Crystal record: Hf2ZrPdNiCuAl3 (Pm)

Hf2ZrPdNiCuAl3 was derived from Zr3PdNiCuAl3 (P-6) by replacing 66.7% of the Zr by Hf in an ordered pattern.

Structure relaxed by r2SCAN in our DFT code. Also run on that structure: the hybrid HISS+SOC (our DFT code). Relaxed separately: the hybrid HSE06 (our DFT code) and PBEsol (our DFT code).

Computing times, on virtual CPUs of a shared AMD EPYC server
Method | k-points | One run
r2SCAN (our DFT code) | 6×6×9 | 3.7 min on 1 CPU
r2SCAN (VASP) | 6×6×9 | not given
PBEsol (our DFT code) | 6×6×9 | 2.4 min on 1 CPU
r2SCAN (our DFT code, second run) | 6×6×9 | 2.1 min on 1 CPU
HISS+SOC (our DFT code) | 6×6×9 | 16 min on 16 CPUs
HSE06 (our DFT code) | 6×6×9 | 3.5 min on 12 CPUs
One run is the wall time to compute the 9-atom cell from scratch, at fixed geometry with those k-points, plus any analysis of its bands, orbitals and charges, which differs between methods.

The properties listed below are for a state with no moment on Ni. HSE06 tends to make a metal's bands too wide and its moments too large, so a GGA is often nearer to measurement. HISS+SOC tends to make a metal's bands too wide and its moments too large, so a GGA is often nearer to measurement. HISS is a doubly range-separated hybrid on PBE, with exact exchange only at middle range. The density of states is a broadened average over interpolated bands, and can be 20% or more from the value at the Fermi level itself.

The crystal is monoclinic (Pm). Its primitive cell in fractional coordinates:
a, b, c = 6.616, 6.624, 3.905 Å; α, β, γ = 90°, 90°, 120.36°
Al 0.7603 0.7579 0.5
Al 0.2416 0.0032 0.5
Al 0.9978 0.2389 0.5
Ni 0.9959 0.9959 0
Cu 0.669 0.3324 0.5
Hf 0.9934 0.5889 0
Hf 0.5961 0.0076 0
Zr 0.4137 0.4058 0
Pd 0.3321 0.6694 0.5

At 0 K, the machine-learned potential PET-OMat-S finds no imaginary vibration in a supercell of 72 atoms.

Property | Method and value
Formation energy (eV/atom) | r2SCAN gives −0.642, HSE06 gives −0.658, PBEsol gives −0.615
Volume per atom (Å³) | r2SCAN gives 16.40, HSE06 gives 16.49, PBEsol gives 16.16
Density of states within 0.4 eV of E_F (states/eV per atom) | r2SCAN gives 0.54, HSE06 gives 0.44, PBEsol gives 0.59, HISS+SOC gives 0.40

It has no band gap in r2SCAN. It has none in HISS+SOC or HSE06 either.